Relaxed structures: InAl2N3

In InAl2N3, one Al atom in 8 (site 2 of 2) was replaced by Mg, Si or Zn. All runs used one cell of 24 atoms, in which the atoms and the lattice relaxed.

InAl2N3 (Cmc21), relaxed in LDA (VASP):
{"group": "Cmc2_1", "cell": {"a": 3.199, "b": 16.797, "c": 5.225}, "sites": [["Al", "4a", 0, 0.0567, 0.0037], ["Al", "4a", 0, 0.279, 0.499], ["In", "4a", 0, 0.388, 0.0022], ["N", "4a", 0, 0.0444, 0.358], ["N", "4a", 0, 0.2671, 0.8635], ["N", "4a", 0, 0.388, 0.4137]]}

Mg substituting for Al (site 2 of 2) in InAl2N3 (Cmc21), 1 in 8, relaxed in LDA (VASP):
24
Lattice="3.2052 0.0052 5.2594 3.2065 0.0006 -5.2602 1.6104 8.4753 0.0035" pbc="T T T"
N 4.812 7.728 -3.384
N 3.212 4.532 -3.221
N 4.813 1.886 -3.089
Al 3.203 0.961 -2.622
Al 4.804 3.728 -2.613
In 3.215 6.564 -2.61
N 3.185 0.755 -0.759
N 1.703 3.88 -0.741
N 4.718 3.872 -0.732
N 6.421 6.715 -0.499
N 3.211 6.584 -0.441
In 1.611 1.925 0.02
In 4.799 1.899 0
Al 3.21 4.727 0.001
Mg 6.414 4.754 -0.007
Al 1.607 7.535 0.01
Al 4.815 7.527 0.014
N 3.208 4.528 1.934
N 4.819 7.729 1.88
N 4.807 1.891 2.153
Al 3.213 0.963 2.64
Al 4.823 3.73 2.635
In 3.211 6.573 2.644
N 3.226 0.782 4.506

Si substituting for Al (site 2 of 2) in InAl2N3 (Cmc21), 1 in 8, relaxed in LDA (VASP):
24
Lattice="3.1752 -0.0048 5.2413 3.1754 0.0044 -5.2414 1.5872 8.4209 -0.0075" pbc="T T T"
N 3.174 4.461 -3.517
N 4.765 7.678 -3.342
N 4.761 1.89 -3.03
Al 4.786 3.725 -2.698
Al 3.179 0.95 -2.561
In 3.175 6.522 -2.595
N 1.505 4.017 -0.772
N 4.845 4.02 -0.776
N 3.191 0.723 -0.714
N 6.35 6.445 -0.392
N 3.175 6.543 -0.43
Si 6.35 4.708 -0.057
In 1.586 1.889 0.029
In 4.765 1.909 0.043
Al 3.175 4.723 -0.042
Al 1.595 7.461 0.058
Al 4.755 7.461 0.058
N 3.176 4.476 1.819
N 4.761 7.675 1.9
N 4.765 1.883 2.226
Al 4.74 3.721 2.549
In 3.175 6.504 2.637
Al 3.171 0.946 2.682
N 3.159 0.717 4.529

Zn substituting for Al (site 2 of 2) in InAl2N3 (Cmc21), 1 in 8, spin-polarized, relaxed in LDA (VASP):
24
Lattice="3.2014 0.0126 5.2503 3.2034 -0.0043 -5.2515 1.6121 8.4379 0.0133" pbc="T T T"
N 4.814 7.685 -3.363
N 3.208 4.509 -3.233
N 4.808 1.88 -3.089
Al 3.203 0.954 -2.615
Al 4.813 3.715 -2.619
In 3.216 6.539 -2.597
N 3.192 0.75 -0.755
N 1.677 3.891 -0.737
N 4.74 3.883 -0.73
N 6.418 6.65 -0.472
N 3.212 6.559 -0.437
In 1.606 1.913 0.013
In 4.798 1.896 0.003
Al 3.208 4.72 0.007
Zn 6.406 4.728 0.014
Al 1.614 7.494 0.029
Al 4.809 7.488 0.032
N 3.205 4.514 1.921
N 4.814 7.689 1.892
N 4.802 1.889 2.154
Al 3.206 0.959 2.636
Al 4.804 3.723 2.624
In 3.212 6.54 2.655
N 3.216 0.78 4.5
